Relaxed structures: GaAlN2

The crystal structure of GaAlN2 was changed from P2/m to I41/amd, Pna21 or Pm. The composition was held, and the atoms and the lattice relaxed within each structure's symmetry.

GaAlN2 (I41/amd), relaxed in PBEsol (VASP):
{"group": "I4_1/amd", "origin": 2, "cell": {"a": 4.135, "c": 8.297}, "sites": [["Al", "4b", 0, 0.25, 0.375], ["Ga", "4a", 0, 0.25, 0.875], ["N", "8e", 0, 0.25, 0.131]]}

GaAlN2 (Pna21), relaxed in PBEsol (VASP):
{"group": "Pna2_1", "cell": {"a": 5.449, "b": 6.286, "c": 5.096}, "sites": [["Al", "4a", 0.0824, 0.1251, 0.9911], ["Ga", "4a", 0.0846, 0.6248, 0.9916], ["N", "4a", 0.0787, 0.12, 0.3634], ["N", "4a", 0.0879, 0.6301, 0.3759]]}
